Relaxed structures: Hf4Zr3N8

One point defect at a time was put into Hf4Zr3N8: N vacancy (next to 2 Hf and 3 Zr); Zr vacancy (site 1 of 2); B interstitial. The perfect cell has 30 atoms. Its lattice was held, and the atoms relaxed.

Hf4Zr3N8 (C2/m), relaxed in r2SCAN:
{"group": "C2/m", "cell": {"a": 9.051, "b": 9.056, "c": 6.401, "beta": 134.91}, "sites": [["Hf", "2a", 0, 0, 0], ["Hf", "2c", 0, 0, 0.5], ["Hf", "4e", 0.25, 0.25, 0], ["N", "4g", 0, 0.2399, 0], ["N", "4h", 0, 0.247, 0.5], ["N", "4i", 0.2368, 0, 0.4783], ["N", "4i", 0.2382, 0, 0.9957], ["Zr", "2d", 0, 0.5, 0.5], ["Zr", "4f", 0.25, 0.25, 0.5]]}

Hf4Zr3N8 (C2/m), relaxed in PBEsol:
{"group": "C2/m", "cell": {"a": 8.994, "b": 8.999, "c": 6.363, "beta": 134.92}, "sites": [["Hf", "2a", 0, 0, 0], ["Hf", "2c", 0, 0, 0.5], ["Hf", "4e", 0.25, 0.25, 0], ["N", "4g", 0, 0.241, 0], ["N", "4h", 0, 0.2477, 0.5], ["N", "4i", 0.2385, 0, 0.4808], ["N", "4i", 0.2398, 0, 0.9965], ["Zr", "2d", 0, 0.5, 0.5], ["Zr", "4f", 0.25, 0.25, 0.5]]}

A neutral N vacancy (next to 2 Hf and 3 Zr) in Hf4Zr3N8 (C2/m), 30-atom cell, relaxed in r2SCAN:
29
Lattice="0.0087 -4.5282 4.5339 0.0087 4.5282 4.5339 -9.0511 0 0.004" pbc="T T T"
Hf -9.049 0 0.039
N -2.18 0 0.02
Hf -2.375 0 2.248
N -2.26 -2.236 2.274
Zr -6.687 0 2.255
N -4.497 0 2.339
N -2.26 2.236 2.274
Hf -6.796 -2.263 4.538
Hf -2.236 -2.259 4.533
N 0.007 -2.343 4.511
N -4.517 -2.166 4.538
N -6.69 0 4.53
N -2.344 0 4.485
N -4.517 2.166 4.538
Hf -6.796 2.263 4.538
Hf -2.236 2.259 4.533
N 0.007 2.343 4.511
Hf -4.518 0 4.565
N -4.533 0 6.714
Zr -4.515 -2.254 6.81
N -6.773 -2.234 6.812
Zr 0.012 -2.165 6.798
Hf -6.77 0 6.826
Zr -2.244 0 6.82
N -6.773 2.234 6.812
Zr 0.012 2.165 6.798
Zr -4.515 2.254 6.81
N -9.012 0 6.906
N -6.847 0 9.047

A neutral N vacancy (next to 2 Hf and 3 Zr) in Hf4Zr3N8 (C2/m), 30-atom cell, relaxed in PBEsol:
29
Lattice="0.0072 -4.4996 4.5053 0.0072 4.4996 4.5053 -8.9938 0 0.0069" pbc="T T T"
Hf -8.993 0 0.027
N -2.177 0 0.02
Zr -6.641 0 2.248
Hf -2.357 0 2.241
N -2.243 -2.225 2.259
N -4.473 0 2.315
N -2.243 2.225 2.259
N 0.006 -2.321 4.485
Hf -6.752 -2.25 4.511
N -4.49 -2.164 4.513
Hf -2.226 -2.247 4.506
N -6.661 0 4.501
Hf -4.49 0 4.537
N -2.32 0 4.462
Hf -6.752 2.25 4.511
N -4.49 2.164 4.513
Hf -2.226 2.247 4.506
N 0.006 2.321 4.485
N -4.503 0 6.689
N -6.735 -2.23 6.769
Zr -4.488 -2.237 6.77
Zr 0.009 -2.151 6.755
Hf -6.725 0 6.78
Zr -2.239 0 6.774
N -6.735 2.23 6.769
Zr -4.488 2.237 6.77
Zr 0.009 2.151 6.755
N -8.962 0 6.854
N -6.798 0 9

A neutral Zr vacancy (site 1 of 2) in Hf4Zr3N8 (C2/m), 30-atom cell, relaxed in r2SCAN:
{"group": "C2/m", "cell": {"a": 9.068, "b": 9.056, "c": 9.051, "beta": 90.08}, "sites": [["Hf", "2a", 0, 0, 0], ["Hf", "2d", 0, 0.5, 0.5], ["Hf", "4e", 0.25, 0.25, 0], ["Hf", "4f", 0.25, 0.25, 0.5], ["Hf", "4i", 0.2472, 0, 0.2578], ["N", "4g", 0, 0.2476, 0], ["N", "4h", 0, 0.2571, 0.5], ["N", "4i", 0.0115, 0.5, 0.7508], ["N", "4i", 0.0133, 0, 0.2349], ["N", "4i", 0.2341, 0.5, 0.5123], ["N", "4i", 0.2492, 0.5, 0.991], ["N", "8j", 0.2482, 0.2406, 0.2498], ["Zr", "2b", 0, 0.5, 0], ["Zr", "8j", 0.0033, 0.2401, 0.7424]]}

A neutral Zr vacancy (site 1 of 2) in Hf4Zr3N8 (C2/m), 30-atom cell, relaxed in PBEsol:
{"group": "C2/m", "cell": {"a": 9.011, "b": 8.999, "c": 8.994, "beta": 90.05}, "sites": [["Hf", "2a", 0, 0, 0], ["Hf", "2d", 0, 0.5, 0.5], ["Hf", "4e", 0.25, 0.25, 0], ["Hf", "4f", 0.25, 0.25, 0.5], ["Hf", "4i", 0.2467, 0, 0.2577], ["N", "4g", 0, 0.248, 0], ["N", "4h", 0, 0.2562, 0.5], ["N", "4i", 0.0104, 0.5, 0.7507], ["N", "4i", 0.0123, 0, 0.236], ["N", "4i", 0.2352, 0.5, 0.5112], ["N", "4i", 0.2491, 0.5, 0.9918], ["N", "8j", 0.2483, 0.2416, 0.2496], ["Zr", "2b", 0, 0.5, 0], ["Zr", "8j", 0.003, 0.2412, 0.743]]}

A neutral B interstitial in Hf4Zr3N8 (C2/m), 30-atom cell, relaxed in r2SCAN:
31
Lattice="0.0087 -4.5282 4.5339 0.0087 4.5282 4.5339 -9.0511 0 0.004" pbc="T T T"
N -4.347 0.142 1.92
Zr -8.993 -2.212 2.25
N -8.993 0.072 2.158
N -2.195 -2.159 2.266
Zr -6.728 0.021 2.257
Hf -2.085 0.074 2.383
Hf -8.97 -4.469 4.522
N -6.875 -4.479 4.493
N -8.96 -2.292 4.536
Hf -6.745 -2.205 4.488
Hf -2.079 -2.069 4.541
Hf -4.483 -0.001 4.466
N -6.671 0.051 4.546
N -2.254 0.095 4.526
N -4.476 2.17 4.522
Hf -6.742 2.277 4.516
Hf -2.213 2.288 4.544
N -9.016 2.427 4.537
N -2.471 -4.379 4.621
N -4.356 -2.537 4.602
B -3.815 -3.856 5.135
N -4.498 0.057 6.633
Zr -8.983 -2.181 6.812
N -6.714 -2.191 6.778
N -2.173 -2.201 6.825
Hf -6.739 0.051 6.751
Zr -2.211 0.081 6.757
N -6.737 2.257 6.756
Zr -4.464 2.299 6.763
Zr -4.448 -2.108 6.889
N -8.984 0.071 6.898

A neutral B interstitial in Hf4Zr3N8 (C2/m), 30-atom cell, relaxed in PBEsol:
31
Lattice="0.0072 -4.4996 4.5053 0.0072 4.4996 4.5053 -8.9938 0 0.0069" pbc="T T T"
N -4.344 0.127 1.932
Zr -8.933 -2.198 2.237
Zr -6.715 0.036 2.228
N -8.926 0.068 2.168
N -2.185 -2.149 2.256
Hf -2.077 0.08 2.352
N -6.82 -4.453 4.469
Hf -8.947 -4.439 4.496
N -8.9 -2.258 4.508
Hf -6.722 -2.208 4.476
Hf -2.072 -2.076 4.516
N -6.602 0.035 4.496
Hf -4.438 0.008 4.45
N -2.219 0.09 4.501
N -4.447 2.181 4.498
Hf -6.705 2.278 4.488
Hf -2.192 2.279 4.513
N -8.95 2.395 4.509
N -2.468 -4.36 4.584
N -4.351 -2.501 4.562
B -3.811 -3.831 5.106
N -4.464 0.06 6.617
N -6.673 -2.182 6.738
Hf -6.702 0.049 6.723
Zr -2.19 0.079 6.721
N -6.682 2.263 6.728
Zr -4.431 2.261 6.699
Zr -8.926 -2.17 6.772
N -2.163 -2.181 6.779
Zr -4.418 -2.101 6.841
N -8.924 0.069 6.84
